Relaxed structures: BaInTeO6

Films of BaInTeO6 with (11-20) faces were cut to different thicknesses. Each has the bulk's composition, and bare surfaces. Indices refer to the conventional cell of the ordered crystal (P312). The in-plane lattice was held at the bulk's, and all atoms relaxed.

The (11-20) surface of BaInTeO6 (P312), 5.5 Å film, relaxed in r2SCAN:
18
Lattice="5.6557 0 0 0 9.4819 0 0 0 18.0566" pbc="T T F"
O 4.337 2.955 6.571
O 3.762 6.636 6.858
In 3.339 1.523 7.515
O 4.501 9.21 7.623
O 1.966 9.399 7.876
Ba 5.448 4.803 7.989
Te 3.146 7.907 8.009
O 1.776 2.866 8.34
O 1.625 6.851 8.55
O 4.031 2.11 9.507
O 3.879 7.607 9.717
Te 2.51 3.166 10.048
Ba 0.207 0.062 10.067
O 3.689 4.658 10.181
O 1.155 4.469 10.433
In 2.317 6.264 10.542
O 1.894 1.895 11.198
O 1.318 7.696 11.486

The (11-20) surface of BaInTeO6 (P312), 5.5 Å film, relaxed in PBEsol:
18
Lattice="5.604 0 0 0 9.4783 0 0 0 18.0566" pbc="T T F"
O 4.281 2.993 6.619
O 3.786 6.634 6.824
In 3.306 1.529 7.536
O 4.494 9.224 7.611
O 1.94 9.386 7.868
Ba 5.388 4.802 8.015
Te 3.145 7.897 7.986
O 1.715 2.849 8.356
O 1.623 6.815 8.509
O 3.981 2.076 9.547
O 3.889 7.588 9.7
Ba 0.216 0.063 10.042
Te 2.459 3.158 10.071
O 3.664 4.647 10.189
O 1.11 4.485 10.445
In 2.298 6.268 10.521
O 1.818 1.895 11.232
O 1.323 7.732 11.437

The (11-20) surface of BaInTeO6 (P312), 8.2 Å film, relaxed in r2SCAN:
27
Lattice="5.6557 0 0 0 9.4819 0 0 0 20.7927" pbc="T T F"
O 3.758 6.685 6.599
O 4.115 3.027 6.673
O 4.301 9.311 7.215
In 3.178 1.576 7.686
Ba 5.602 4.812 7.83
Te 3.137 7.92 7.8
O 1.899 9.357 8.061
O 1.792 6.731 8.488
O 1.922 3.038 8.661
O 4.122 7.594 9.365
O 4.013 1.831 9.653
O 4.042 4.557 9.915
Te 2.828 3.131 10.396
In 2.828 6.238 10.396
Ba 0 9.466 10.396
O 1.614 4.557 10.878
O 1.642 1.831 11.14
O 1.534 7.594 11.427
O 3.734 3.038 12.131
O 3.863 6.731 12.305
O 3.757 9.357 12.732
Ba 0.054 4.812 12.963
Te 2.519 7.92 12.993
In 2.477 1.576 13.106
O 1.354 9.311 13.578
O 1.541 3.027 14.12
O 1.898 6.685 14.193

The (11-20) surface of BaInTeO6 (P312), 8.2 Å film, relaxed in PBEsol:
27
Lattice="5.604 0 0 0 9.4783 0 0 0 20.7927" pbc="T T F"
O 3.739 6.652 6.613
O 4.109 3.03 6.691
O 4.259 9.304 7.162
In 3.154 1.575 7.683
Ba 5.541 4.797 7.841
Te 3.105 7.918 7.794
O 1.859 9.361 8.077
O 1.753 6.717 8.483
O 1.887 3.042 8.658
O 4.096 7.611 9.373
O 3.998 1.827 9.649
O 4.024 4.568 9.914
Te 2.802 3.134 10.396
In 2.802 6.246 10.396
Ba 0 9.468 10.396
O 1.58 4.568 10.879
O 1.606 1.827 11.144
O 1.508 7.611 11.419
O 3.717 3.042 12.135
O 3.851 6.717 12.309
O 3.745 9.361 12.715
Ba 0.063 4.797 12.952
Te 2.499 7.918 12.999
In 2.45 1.575 13.11
O 1.345 9.304 13.631
O 1.495 3.03 14.101
O 1.865 6.652 14.18

The (11-20) surface of BaInTeO6 (P312), 10.9 Å film, relaxed in r2SCAN:
36
Lattice="5.6557 0 0 0 9.4819 0 0 0 23.5288" pbc="T T F"
O 3.676 6.691 6.616
O 4.178 3.034 6.662
O 4.413 9.297 7.42
In 3.229 1.586 7.663
Ba 5.606 4.861 7.858
Te 3.163 7.911 7.866
O 1.933 9.379 7.93
O 1.739 6.847 8.619
O 1.84 2.943 8.669
O 4.163 7.495 9.4
O 4.046 1.889 9.621
O 3.884 4.604 9.752
Ba 0.141 9.428 10.206
Te 2.789 3.149 10.364
In 2.763 6.261 10.501
O 1.549 4.533 10.909
O 1.758 1.769 11.188
O 1.863 7.885 11.512
O 3.793 3.144 12.017
O 3.898 6.51 12.34
O 4.107 9.274 12.62
In 2.892 1.52 13.027
Te 2.866 7.89 13.165
Ba 5.514 4.687 13.323
O 1.772 9.345 13.777
O 1.609 6.63 13.908
O 1.492 2.754 14.129
O 3.917 2.106 14.91
O 3.815 7.684 14.86
O 3.723 4.638 15.599
Ba 0.05 0.12 15.67
Te 2.493 3.17 15.663
In 2.427 6.327 15.865
O 1.242 4.556 16.109
O 1.979 1.95 16.913
O 1.478 7.775 16.866

The (11-20) surface of BaInTeO6 (P312), 10.9 Å film, relaxed in PBEsol:
36
Lattice="5.604 0 0 0 9.4783 0 0 0 23.5288" pbc="T T F"
O 3.707 6.676 6.626
O 4.177 3.043 6.674
O 4.427 9.296 7.439
In 3.229 1.586 7.664
Ba 5.555 4.843 7.868
Te 3.163 7.906 7.869
O 1.919 9.379 7.924
O 1.722 6.829 8.603
O 1.824 2.95 8.66
O 4.147 7.497 9.43
O 4.048 1.891 9.624
O 3.875 4.614 9.756
Ba 0.15 9.43 10.193
Te 2.772 3.151 10.365
In 2.731 6.259 10.502
O 1.518 4.533 10.919
O 1.741 1.753 11.182
O 1.821 7.886 11.502
O 3.783 3.147 12.027
O 3.863 6.492 12.346
O 4.086 9.272 12.61
In 2.873 1.52 13.027
Te 2.832 7.89 13.164
Ba 5.454 4.691 13.336
O 1.729 9.353 13.773
O 1.556 6.63 13.905
O 1.457 2.758 14.099
O 3.882 2.09 14.926
O 3.78 7.689 14.869
O 3.685 4.639 15.605
Ba 0.049 0.104 15.661
Te 2.441 3.167 15.66
In 2.375 6.325 15.865
O 1.177 4.557 16.09
O 1.897 1.937 16.903
O 1.427 7.782 16.855
